Trigonal Ru3IrO8 from first principles

The starting structure is that of RuO2 (Pa-3), with 1/4 of the Ru replaced by Ir in one ordered arrangement.

Method
The geometry is from PBE (our DFT code, 420 eV cutoff) under symmetry constraints. Values from the machine-learned potential PET-OMat-S follow a separate relaxation.

Computing times, on virtual CPUs of a shared Intel Xeon (Granite Rapids) server
Method | k-points | One run
PBE (our DFT code) | 7×7×7 | 58 s on 1 CPU
TPSS (VASP) | 7×7×7 | not given
PET-OMat-S | n/a | under 1 s on 1 CPU
One run is the wall time to compute the 12-atom cell from scratch, at fixed geometry with those k-points, plus any analysis of its bands, orbitals and charges, which differs between methods.

The density of states is a broadened average over interpolated bands, and can be 20% or more from the value at the Fermi level itself. A review of the runs doubts the density of states, as the average over energy may be far from the value at the Fermi level itself, and can even change the other way.

Properties
Formation energy (eV/atom): PBE gives −0.897
Volume per atom (Å³): PBE gives 9.71, PET-OMat-S gives 9.75
Bulk modulus (GPa): PET-OMat-S gives 266
Density of states within 0.4 eV of E_F (states/eV per atom): PBE gives 0.51

It has no band gap in PBE, and the states at the Fermi level are mainly Ru d and O p.

Stability
At 0 K, PET-OMat-S finds no imaginary vibration at the zone centre.

Structure
The crystal is trigonal (R-3). Its primitive cell in fractional coordinates:
a, b, c = 4.885, 4.885, 4.885 Å; α, β, γ = 89.97°, 89.97°, 89.97°
O 0.1494 0.1494 0.1494
O 0.8512 0.6495 0.3492
O 0.3492 0.8512 0.6495
O 0.6495 0.3492 0.8512
O 0.3505 0.6508 0.1488
O 0.6508 0.1488 0.3505
O 0.1488 0.3505 0.6508
O 0.8506 0.8506 0.8506
Ru 0.5 0 0
Ru 0 0.5 0
Ru 0 0 0.5
Ir 0.5 0.5 0.5